Relaxed structures: GeSi3

In GeSi3, every Ge atom was replaced by C or Sn. Each began in the structure of GeSi3, and the atoms and the lattice relaxed within its symmetry.

GeSi3 (Fmm2), relaxed in PBEsol (Quantum ESPRESSO):
{"group": "Fmm2", "cell": {"a": 3.874, "b": 9.432, "c": 9.543}, "sites": [["Ge", "4a", 0, 0, 0.1797], ["Si", "4a", 0, 0, 0.8244], ["Si", "8c", 0, 0.1799, 0.9979]]}

CSi3 (Fmm2), relaxed in PBEsol (Quantum ESPRESSO):
{"group": "Fmm2", "cell": {"a": 3.256, "b": 8.938, "c": 8.378}, "sites": [["C", "4a", 0, 0, 0.8281], ["Si", "4a", 0, 0, 0.2072], ["Si", "8c", 0, 0.1591, 0.9824]]}

SnSi3 (Fmm2), held on the lattice of GeSi3, relaxed in PBEsol (Quantum ESPRESSO):
{"group": "Fmm2", "cell": {"a": 3.875, "b": 9.43, "c": 9.544}, "sites": [["Si", "4a", 0, 0, 0.8373], ["Si", "8c", 0, 0.1863, 0.991], ["Sn", "4a", 0, 0, 0.1808]]}
